Relaxed structures: MnFe2Co3

Films of MnFe2Co3 with (010) faces were cut to different thicknesses. Each has the bulk's composition, and bare surfaces. Indices refer to the conventional cell of the ordered crystal (Cmmm). The in-plane lattice was held at the bulk's, and all atoms relaxed.

MnFe2Co3 (Cmmm), spin-polarized, relaxed in PBEsol:
{"group": "Cmmm", "cell": {"a": 2.752, "b": 3.995, "c": 11.887}, "sites": [["Co", "2a", 0, 0, 0], ["Co", "4k", 0, 0, 0.3329], ["Fe", "4l", 0, 0.5, 0.1665], ["Mn", "2c", 0, 0.5, 0.5]]}

The (010) surface of MnFe2Co3 (Cmmm), 4.0 Å film, spin-polarized, relaxed in PBEsol:
12
Lattice="11.8875 0 0 0 2.7517 0 0 0 14.9956" pbc="T T F"
Mn 5.944 0 6.4
Fe 1.971 0 6.482
Fe 9.916 0 6.482
Co 0 1.376 6.578
Co 3.937 1.376 6.587
Co 7.951 1.376 6.587
Co 0 0 8.417
Co 3.937 0 8.408
Co 7.951 0 8.408
Fe 1.971 1.376 8.514
Fe 9.916 1.376 8.514
Mn 5.944 1.376 8.596

The (010) surface of MnFe2Co3 (Cmmm), 6.0 Å film, spin-polarized, relaxed in PBEsol:
18
Lattice="11.8875 0 0 0 2.7517 0 0 0 16.9912" pbc="T T F"
Fe 1.975 0 6.483
Mn 5.944 0 6.504
Fe 9.913 0 6.483
Co 0 1.376 6.589
Co 3.941 1.376 6.594
Co 7.946 1.376 6.594
Co 0 0 8.496
Co 3.952 0 8.496
Co 7.935 0 8.496
Fe 1.975 1.376 8.496
Mn 5.944 1.376 8.496
Fe 9.912 1.376 8.496
Co 0 1.376 10.402
Co 3.941 1.376 10.397
Co 7.946 1.376 10.397
Fe 1.975 0 10.509
Mn 5.944 0 10.487
Fe 9.913 0 10.509

The (010) surface of MnFe2Co3 (Cmmm), 8.0 Å film, spin-polarized, relaxed in PBEsol:
24
Lattice="11.8875 0 0 0 2.7517 0 0 0 18.9867" pbc="T T F"
Fe 1.969 0 6.438
Mn 5.944 0 6.374
Fe 9.919 0 6.438
Co 0 1.376 6.597
Co 3.921 1.376 6.611
Co 7.966 1.376 6.611
Co 0 0 8.486
Co 3.964 0 8.489
Co 7.924 0 8.489
Fe 1.979 1.376 8.489
Mn 5.944 1.376 8.519
Fe 9.909 1.376 8.489
Fe 1.979 0 10.498
Mn 5.944 0 10.468
Fe 9.909 0 10.498
Co 0 1.376 10.501
Co 3.964 1.376 10.498
Co 7.924 1.376 10.498
Co 0 0 12.39
Co 3.921 0 12.376
Co 7.966 0 12.376
Fe 1.969 1.376 12.549
Fe 9.919 1.376 12.549
Mn 5.944 1.376 12.612
